Relaxed structures: MgAu2Al

A uniaxial stress strained MgAu2Al along [0001]. Positive strain is tensile. Indices refer to the conventional cell of the ordered crystal (P63/mmc). The atoms and the rest of the lattice relaxed, so that the only stress is the imposed one.

MgAu2Al (P63/mmc), -1% uniaxial strain along [0001], relaxed in PBE:
{"group": "P6_3/mmc", "cell": {"a": 4.421, "c": 8.628}, "sites": [["Al", "2a", 0, 0, 0], ["Au", "4f", "1/3", "2/3", 0.0866], ["Mg", "2d", "1/3", "2/3", 0.75]]}

MgAu2Al (P63/mmc), -2% uniaxial strain along [0001], relaxed in PBE:
{"group": "P6_3/mmc", "cell": {"a": 4.431, "c": 8.541}, "sites": [["Al", "2a", 0, 0, 0], ["Au", "4f", "1/3", "2/3", 0.086], ["Mg", "2d", "1/3", "2/3", 0.75]]}

MgAu2Al (P63/mmc), -3% uniaxial strain along [0001], relaxed in PBE:
{"group": "P6_3/mmc", "cell": {"a": 4.441, "c": 8.454}, "sites": [["Al", "2a", 0, 0, 0], ["Au", "4f", "1/3", "2/3", 0.0854], ["Mg", "2d", "1/3", "2/3", 0.75]]}

MgAu2Al (P63/mmc), -3% uniaxial strain along [0001], other dimensions held, relaxed in PBE:
{"group": "P6_3/mmc", "cell": {"a": 4.412, "c": 8.454}, "sites": [["Al", "2a", 0, 0, 0], ["Au", "4f", "1/3", "2/3", 0.0859], ["Mg", "2d", "1/3", "2/3", 0.75]]}
